Orthorhombic TiMo3CN from first principles

The starting structure is that of Mo2N (I4_1/amd), with 1/2 of the N replaced by C and 1/4 of the Mo replaced by Ti in one ordered arrangement.

VASP relaxed the cell in PBE, with PBE PAW potentials (C, N, Ti_sv, Mo_sv), a 520 eV cutoff, Gaussian smearing of 0.1 eV. A copy was also relaxed with the machine-learned potential PET-OMAD-S.

Computing times, on virtual CPUs of a shared server
Method | k-points | One run
PBE (VASP) | 13×13×13 | 3.6 min on 8 CPUs
PET-OMAD-S | n/a | under 1 s on 1 CPU
One run is the wall time to compute the 6-atom cell from scratch, at fixed geometry with those k-points, plus any analysis of its bands, orbitals and charges, which differs between methods.

The density of states is a broadened average over interpolated bands, and can be 20% or more from the value at the Fermi level itself. The formation energy's elemental references include diamond-cubic C.

Property | Method and value
Formation energy (eV/atom) | PBE gives −0.440, PET-OMAD-S gives −0.518
Volume per atom (Å³) | PBE gives 12.26, PET-OMAD-S gives 11.95
Bulk modulus (GPa) | PET-OMAD-S gives 238
Density of states at E_F (states/eV per atom) | PBE gives 0.51

It has no band gap in PBE, and the states at the Fermi level are mainly Mo d.

At 0 K, PET-OMAD-S finds no imaginary vibration in a supercell of 48 atoms.

The crystal is orthorhombic (Imm2). Its primitive cell in POSCAR format:
TiMo3CN
1.0
-2.13 2.1398 4.0341
2.13 -2.1398 4.0341
2.13 2.1398 -4.0341
C N Ti Mo
1 1 1 3
Direct
0.4982 0.4982 0
0.7506 0.2506 0.5
0.7569 0.7569 0
0.4957 0.9957 0.5
0.2373 0.2373 0
0.0113 0.5113 0.5